Orthorhombic Fe9PtPdNi from first principles

The starting structure is that of Fe3Pd (Pm-3m), with 1/3 of the Pd replaced by Ni and 1/3 of the Pd replaced by Pt in one ordered arrangement.

How was it computed?
VASP relaxed the cell in PBEsol, with PBE PAW potentials (Fe, Ni, Pd, Pt), a 450 eV cutoff, Gaussian smearing of 0.1 eV.

Computing times, on virtual CPUs of a shared server
Method | k-points | One run
PBEsol (VASP) | 8×6×6 | 3.4 min on 12 CPUs
One run is the wall time to compute the 12-atom cell from scratch, at fixed geometry with those k-points, plus any analysis of its bands, orbitals and charges, which differs between methods.

The density of states is a broadened average over interpolated bands, and can be 20% or more from the value at the Fermi level itself. The spins were started parallel, and another order may lie lower.

What does the calculation predict?
Property | PBEsol
Formation energy (eV/atom) | 0.048
Spin moment per atom (μB) | 2.03
Volume per atom (Å³) | 11.92
Density of states within 0.4 eV of E_F (states/eV per atom) | 1.18

It has no band gap in PBEsol, and the states at the Fermi level are mainly Fe d. The machine-learned potential PET-OMat-S has no result, as it relaxes the parent to another structure.

What is known of its stability?
In PBEsol it is unstable against its elements.

Where are the atoms?
The crystal is orthorhombic (Amm2). Its primitive cell in POSCAR format:
Fe9PtPdNi
1.0
0 0 3.6327
8.1045 0.0001 0
6.4855 4.8602 0
Fe Ni Pd Pt
9 1 1 1
Direct
0 0.1712 0.1712
0.5 0.332 0.834
0.5 0.834 0.332
0 0.8334 0.8334
0.5 0.0117 0.4966
0.5 0.4966 0.0117
0 0.4954 0.4954
0.5 0.6561 0.1697
0.5 0.1697 0.6561
0 0.334 0.334
0 0.9993 0.9993
0 0.6668 0.6668